Relaxed structures: In3AlAsSb3

One point defect at a time was put into In3AlAsSb3: Al-on-As antisite; Al interstitial. The perfect cell has 48 atoms. Its lattice was held, and the atoms relaxed.

In3AlAsSb3 (C2), relaxed in r2SCAN:
{"group": "C2", "cell": {"a": 8.984, "b": 12.665, "c": 4.494, "beta": 90.0}, "sites": [["Al", "2b", 0, 0.9998, 0.5], ["As", "2a", 0, 0.3756, 0], ["In", "2b", 0, 0.4921, 0.5], ["In", "4c", 0.2413, 0.2542, 0.0003], ["Sb", "2a", 0, 0.8828, 0], ["Sb", "4c", 0.2418, 0.1206, 0.5002]]}

In3AlAsSb3 (C2), relaxed in PBEsol:
{"group": "C2", "cell": {"a": 8.957, "b": 12.615, "c": 4.472, "beta": 90.0}, "sites": [["Al", "2b", 0, 0.0001, 0.5], ["As", "2a", 0, 0.3755, 0], ["In", "2b", 0, 0.4918, 0.5], ["In", "4c", 0.2413, 0.2545, 0.0004], ["Sb", "2a", 0, 0.8825, 0], ["Sb", "4c", 0.2425, 0.1206, 0.5004]]}

A neutral Al-on-As antisite in In3AlAsSb3 (C2), 48-atom cell, relaxed in r2SCAN:
{"group": "C2", "cell": {"a": 20.094, "b": 12.665, "c": 12.707, "beta": 108.45}, "sites": [["Al", "2a", 0, 0.6235, 0], ["Al", "4c", 0.083, 0.9994, 0.9166], ["Al", "4c", 0.0832, 0.4997, 0.4164], ["Al", "4c", 0.2495, 0.4995, 0.2489], ["As", "2b", 0, 0.1249, 0.5], ["As", "4c", 0.1648, 0.1249, 0.3326], ["As", "4c", 0.1681, 0.6233, 0.831], ["In", "4c", 0.0804, 0.7436, 0.1623], ["In", "4c", 0.0807, 0.2449, 0.661], ["In", "4c", 0.0832, 0.0087, 0.4179], ["In", "4c", 0.0835, 0.5125, 0.9148], ["In", "4c", 0.0858, 0.2478, 0.1711], ["In", "4c", 0.0863, 0.7456, 0.6729], ["In", "4c", 0.246, 0.7448, 0.9934], ["In", "4c", 0.246, 0.246, 0.492], ["In", "4c", 0.2484, 0.0085, 0.2514], ["Sb", "2a", 0, 0.1171, 0], ["Sb", "2b", 0, 0.6171, 0.5], ["Sb", "4c", 0.0017, 0.8795, 0.7541], ["Sb", "4c", 0.0019, 0.3791, 0.2555], ["Sb", "4c", 0.1638, 0.8788, 0.079], ["Sb", "4c", 0.1642, 0.3791, 0.5786], ["Sb", "4c", 0.1669, 0.1168, 0.8339], ["Sb", "4c", 0.168, 0.6174, 0.3358], ["Sb", "4c", 0.1692, 0.3796, 0.086], ["Sb", "4c", 0.1693, 0.8792, 0.5888]]}

A neutral Al-on-As antisite in In3AlAsSb3 (C2), 48-atom cell, relaxed in PBEsol:
{"group": "C2", "cell": {"a": 20.005, "b": 12.615, "c": 12.658, "beta": 108.36}, "sites": [["Al", "2a", 0, 0.6233, 0], ["Al", "4c", 0.083, 0.9994, 0.9166], ["Al", "4c", 0.0833, 0.4999, 0.4162], ["Al", "4c", 0.2494, 0.4996, 0.2488], ["As", "2b", 0, 0.125, 0.5], ["As", "4c", 0.1647, 0.1248, 0.3325], ["As", "4c", 0.1679, 0.6232, 0.831], ["In", "4c", 0.0803, 0.7435, 0.162], ["In", "4c", 0.0807, 0.2449, 0.6611], ["In", "4c", 0.0831, 0.0086, 0.418], ["In", "4c", 0.0835, 0.5121, 0.9148], ["In", "4c", 0.0858, 0.2478, 0.1709], ["In", "4c", 0.0862, 0.7457, 0.673], ["In", "4c", 0.2459, 0.7446, 0.9934], ["In", "4c", 0.246, 0.2459, 0.4919], ["In", "4c", 0.2484, 0.0083, 0.2515], ["Sb", "2a", 0, 0.1174, 0], ["Sb", "2b", 0, 0.6176, 0.5], ["Sb", "4c", 0.0014, 0.8794, 0.754], ["Sb", "4c", 0.0017, 0.379, 0.2551], ["Sb", "4c", 0.1639, 0.8787, 0.0793], ["Sb", "4c", 0.1643, 0.3791, 0.5788], ["Sb", "4c", 0.1669, 0.1172, 0.834], ["Sb", "4c", 0.168, 0.618, 0.3357], ["Sb", "4c", 0.169, 0.3796, 0.0855], ["Sb", "4c", 0.1692, 0.8791, 0.5886]]}

A neutral Al interstitial in In3AlAsSb3 (C2), 48-atom cell, relaxed in r2SCAN (doubtful: the result may have an error that comes from the set-up or the analysis):
{"group": "C2", "cell": {"a": 20.094, "b": 12.665, "c": 12.707, "beta": 108.45}, "sites": [["Al", "2a", 0, 0.8682, 0], ["Al", "4c", 0.0828, 0.4968, 0.4199], ["Al", "4c", 0.0843, 0.0039, 0.916], ["Al", "4c", 0.2482, 0.9975, 0.7492], ["As", "2a", 0, 0.6345, 0], ["As", "2b", 0, 0.1271, 0.5], ["As", "4c", 0.1654, 0.1255, 0.3311], ["As", "4c", 0.167, 0.6258, 0.8336], ["In", "4c", 0.0801, 0.2472, 0.6619], ["In", "4c", 0.0829, 0.5142, 0.9174], ["In", "4c", 0.0836, 0.0123, 0.4181], ["In", "4c", 0.0859, 0.7449, 0.6731], ["In", "4c", 0.0868, 0.2498, 0.1732], ["In", "4c", 0.0896, 0.7377, 0.1795], ["In", "4c", 0.245, 0.2478, 0.4891], ["In", "4c", 0.2468, 0.7477, 0.9931], ["In", "4c", 0.2495, 0.512, 0.7488], ["Sb", "2a", 0, 0.1218, 0], ["Sb", "2b", 0, 0.6172, 0.5], ["Sb", "4c", 0.0012, 0.8805, 0.7539], ["Sb", "4c", 0.0017, 0.3823, 0.2534], ["Sb", "4c", 0.1642, 0.8805, 0.0805], ["Sb", "4c", 0.1649, 0.3785, 0.5806], ["Sb", "4c", 0.1673, 0.8787, 0.5874], ["Sb", "4c", 0.1681, 0.1197, 0.8327], ["Sb", "4c", 0.1689, 0.3825, 0.0868], ["Sb", "4c", 0.1727, 0.608, 0.3465]]}

A neutral Al interstitial in In3AlAsSb3 (C2), 48-atom cell, relaxed in PBEsol (doubtful: the result may have an error that comes from the set-up or the analysis):
{"group": "C2", "cell": {"a": 20.005, "b": 12.615, "c": 12.658, "beta": 108.36}, "sites": [["Al", "2b", 0, 0.8714, 0.5], ["Al", "4c", 0.0825, 0.4997, 0.9203], ["Al", "4c", 0.0851, 0.0086, 0.4153], ["Al", "4c", 0.2482, 0.0006, 0.2491], ["As", "2a", 0, 0.1303, 0], ["As", "2b", 0, 0.6397, 0.5], ["As", "4c", 0.1652, 0.1286, 0.8307], ["As", "4c", 0.1671, 0.629, 0.3338], ["In", "4c", 0.0801, 0.2507, 0.1618], ["In", "4c", 0.0826, 0.5182, 0.4178], ["In", "4c", 0.0833, 0.0151, 0.9176], ["In", "4c", 0.0857, 0.7482, 0.1736], ["In", "4c", 0.0866, 0.2528, 0.6726], ["In", "4c", 0.0904, 0.7398, 0.6812], ["In", "4c", 0.2448, 0.2514, 0.9882], ["In", "4c", 0.2463, 0.7522, 0.4929], ["In", "4c", 0.2498, 0.5148, 0.2494], ["Sb", "2a", 0, 0.6212, 0], ["Sb", "2b", 0, 0.1244, 0.5], ["Sb", "4c", 0.0012, 0.8838, 0.2551], ["Sb", "4c", 0.0015, 0.3858, 0.7527], ["Sb", "4c", 0.1632, 0.8838, 0.5804], ["Sb", "4c", 0.1652, 0.3818, 0.0811], ["Sb", "4c", 0.1668, 0.882, 0.0871], ["Sb", "4c", 0.1685, 0.3861, 0.5865], ["Sb", "4c", 0.1689, 0.1246, 0.3325], ["Sb", "4c", 0.1735, 0.6105, 0.8487]]}
